Relaxed structures: Cd3S2Te

In Cd3S2Te, every Cd atom was replaced by Zn or Hg. Each began in the structure of Cd3S2Te, and the atoms and the lattice relaxed within its symmetry.

Cd3S2Te (P3m1), relaxed in r2SCAN (our DFT code):
{"group": "P3m1", "cell": {"a": 4.311, "c": 10.596}, "sites": [["Cd", "1a", 0, 0, 0.0224], ["Cd", "1b", "1/3", "2/3", 0.3338], ["Cd", "1c", "2/3", "1/3", 0.6422], ["S", "1b", "1/3", "2/3", 0.0931], ["S", "1c", "2/3", "1/3", 0.4032], ["Te", "1a", 0, 0, 0.7554]]}

Cd3S2Te (P3m1), relaxed in optB88-vdW+U (VASP):
{"group": "P3m1", "cell": {"a": 4.332, "c": 10.682}, "sites": [["Cd", "1a", 0, 0, 0.0229], ["Cd", "1b", "1/3", "2/3", 0.3335], ["Cd", "1c", "2/3", "1/3", 0.6415], ["S", "1b", "1/3", "2/3", 0.093], ["S", "1c", "2/3", "1/3", 0.4031], ["Te", "1a", 0, 0, 0.756]]}

Cd3S2Te (P3m1), relaxed in r2SCAN-L (VASP):
{"group": "P3m1", "cell": {"a": 4.324, "c": 10.63}, "sites": [["Cd", "1a", 0, 0, 0.0228], ["Cd", "1b", "1/3", "2/3", 0.3338], ["Cd", "1c", "2/3", "1/3", 0.642], ["S", "1b", "1/3", "2/3", 0.093], ["S", "1c", "2/3", "1/3", 0.4027], ["Te", "1a", 0, 0, 0.7558]]}

Cd3S2Te (P3m1), relaxed in PBEsol+D3(BJ) (SIESTA):
{"group": "P3m1", "cell": {"a": 4.232, "c": 10.431}, "sites": [["Cd", "1a", 0, 0, 0.0243], ["Cd", "1b", "1/3", "2/3", 0.3339], ["Cd", "1c", "2/3", "1/3", 0.6401], ["S", "1b", "1/3", "2/3", 0.0928], ["S", "1c", "2/3", "1/3", 0.4018], ["Te", "1a", 0, 0, 0.7571]]}

Zn3S2Te (P3m1), relaxed in r2SCAN (our DFT code):
{"group": "P3m1", "cell": {"a": 3.987, "c": 9.773}, "sites": [["S", "1b", "1/3", "2/3", 0.0943], ["S", "1c", "2/3", "1/3", 0.4042], ["Te", "1a", 0, 0, 0.7535], ["Zn", "1a", 0, 0, 0.0232], ["Zn", "1b", "1/3", "2/3", 0.3338], ["Zn", "1c", "2/3", "1/3", 0.6411]]}

Zn3S2Te (P3m1), relaxed in optB88-vdW+U (VASP):
{"group": "P3m1", "cell": {"a": 3.994, "c": 9.797}, "sites": [["S", "1b", "1/3", "2/3", 0.0946], ["S", "1c", "2/3", "1/3", 0.4037], ["Te", "1a", 0, 0, 0.7539], ["Zn", "1a", 0, 0, 0.0237], ["Zn", "1b", "1/3", "2/3", 0.3335], ["Zn", "1c", "2/3", "1/3", 0.6406]]}

Zn3S2Te (P3m1), relaxed in r2SCAN-L (VASP):
{"group": "P3m1", "cell": {"a": 3.988, "c": 9.781}, "sites": [["S", "1b", "1/3", "2/3", 0.0943], ["S", "1c", "2/3", "1/3", 0.4038], ["Te", "1a", 0, 0, 0.754], ["Zn", "1a", 0, 0, 0.0238], ["Zn", "1b", "1/3", "2/3", 0.3333], ["Zn", "1c", "2/3", "1/3", 0.6409]]}

Zn3S2Te (P3m1), relaxed in PBEsol+D3(BJ) (SIESTA):
{"group": "P3m1", "cell": {"a": 3.937, "c": 9.716}, "sites": [["S", "1b", "1/3", "2/3", 0.0945], ["S", "1c", "2/3", "1/3", 0.4021], ["Te", "1a", 0, 0, 0.7558], ["Zn", "1a", 0, 0, 0.0256], ["Zn", "1b", "1/3", "2/3", 0.3341], ["Zn", "1c", "2/3", "1/3", 0.638]]}

Hg3S2Te (P3m1), relaxed in r2SCAN (our DFT code):
{"group": "P3m1", "cell": {"a": 4.34, "c": 10.681}, "sites": [["Hg", "1a", 0, 0, 0.0205], ["Hg", "1b", "1/3", "2/3", 0.334], ["Hg", "1c", "2/3", "1/3", 0.6421], ["S", "1b", "1/3", "2/3", 0.0931], ["S", "1c", "2/3", "1/3", 0.4049], ["Te", "1a", 0, 0, 0.7554]]}

Hg3S2Te (P3m1), relaxed in optB88-vdW+U (VASP):
{"group": "P3m1", "cell": {"a": 4.382, "c": 10.802}, "sites": [["Hg", "1a", 0, 0, 0.021], ["Hg", "1b", "1/3", "2/3", 0.334], ["Hg", "1c", "2/3", "1/3", 0.6417], ["S", "1b", "1/3", "2/3", 0.0931], ["S", "1c", "2/3", "1/3", 0.4044], ["Te", "1a", 0, 0, 0.7559]]}

Hg3S2Te (P3m1), relaxed in r2SCAN-L (VASP):
{"group": "P3m1", "cell": {"a": 4.376, "c": 10.779}, "sites": [["Hg", "1a", 0, 0, 0.0211], ["Hg", "1b", "1/3", "2/3", 0.3338], ["Hg", "1c", "2/3", "1/3", 0.6418], ["S", "1b", "1/3", "2/3", 0.093], ["S", "1c", "2/3", "1/3", 0.4044], ["Te", "1a", 0, 0, 0.7559]]}

Hg3S2Te (P3m1), relaxed in PBEsol+D3(BJ) (SIESTA):
{"group": "P3m1", "cell": {"a": 4.261, "c": 10.513}, "sites": [["Hg", "1a", 0, 0, 0.0236], ["Hg", "1b", "1/3", "2/3", 0.3341], ["Hg", "1c", "2/3", "1/3", 0.6399], ["S", "1b", "1/3", "2/3", 0.0924], ["S", "1c", "2/3", "1/3", 0.4028], ["Te", "1a", 0, 0, 0.7572]]}

Hg3S2Te (P3m1), held on the lattice of Cd3S2Te, relaxed in r2SCAN (our DFT code):
{"group": "P3m1", "cell": {"a": 4.312, "c": 10.596}, "sites": [["Hg", "1a", 0, 0, 0.0212], ["Hg", "1b", "1/3", "2/3", 0.3345], ["Hg", "1c", "2/3", "1/3", 0.6418], ["S", "1b", "1/3", "2/3", 0.0928], ["S", "1c", "2/3", "1/3", 0.4041], ["Te", "1a", 0, 0, 0.7557]]}

Hg3S2Te (P3m1), held on the lattice of Cd3S2Te, relaxed in optB88-vdW+U (VASP):
{"group": "P3m1", "cell": {"a": 4.332, "c": 10.682}, "sites": [["Hg", "1a", 0, 0, 0.0219], ["Hg", "1b", "1/3", "2/3", 0.3346], ["Hg", "1c", "2/3", "1/3", 0.6408], ["S", "1b", "1/3", "2/3", 0.0928], ["S", "1c", "2/3", "1/3", 0.4031], ["Te", "1a", 0, 0, 0.7566]]}

Hg3S2Te (P3m1), held on the lattice of Cd3S2Te, relaxed in r2SCAN-L (VASP):
{"group": "P3m1", "cell": {"a": 4.324, "c": 10.63}, "sites": [["Hg", "1a", 0, 0, 0.0221], ["Hg", "1b", "1/3", "2/3", 0.3345], ["Hg", "1c", "2/3", "1/3", 0.6413], ["S", "1b", "1/3", "2/3", 0.0925], ["S", "1c", "2/3", "1/3", 0.4031], ["Te", "1a", 0, 0, 0.7565]]}

Hg3S2Te (P3m1), held on the lattice of Cd3S2Te, relaxed in PBEsol+D3(BJ) (SIESTA):
{"group": "P3m1", "cell": {"a": 4.231, "c": 10.435}, "sites": [["Hg", "1a", 0, 0, 0.0242], ["Hg", "1b", "1/3", "2/3", 0.3344], ["Hg", "1c", "2/3", "1/3", 0.6392], ["S", "1b", "1/3", "2/3", 0.0923], ["S", "1c", "2/3", "1/3", 0.4019], ["Te", "1a", 0, 0, 0.7579]]}
